Relaxed structures: SrTiO3

In SrTiO3, every Ti atom was replaced by Zr, Sn or Hf. Each began in the structure of SrTiO3, and the atoms and the lattice relaxed within its symmetry.

SrZrO3 (Amm2), unstable to distortion according to a learned potential, relaxed in PBE (GPAW):
{"group": "Amm2", "cell": {"a": 4.158, "b": 5.881, "c": 5.936}, "sites": [["O", "2a", 0, 0, 0.4785], ["O", "4e", 0.5, 0.2419, 0.2333], ["Sr", "2a", 0, 0, 0.0318], ["Zr", "2b", 0.5, 0, 0.5031]]}

SrHfO3 (Amm2), unstable to distortion according to a learned potential, relaxed in PBE (GPAW):
{"group": "Amm2", "cell": {"a": 4.154, "b": 5.873, "c": 5.894}, "sites": [["Hf", "2b", 0.5, 0, 0.4989], ["O", "2a", 0, 0, 0.4851], ["O", "4e", 0.5, 0.2451, 0.2389], ["Sr", "2a", 0, 0, 0.0181]]}

SrSnO3 (Cmmm), held on the lattice of SrTiO3, relaxed in PBE (GPAW):
{"group": "Cmmm", "cell": {"a": 5.592, "b": 5.61, "c": 3.932}, "sites": [["O", "2b", 0, 0.5, 0], ["O", "4f", 0.25, 0.25, 0.5], ["Sn", "2c", 0, 0.5, 0.5], ["Sr", "2a", 0, 0, 0]]}
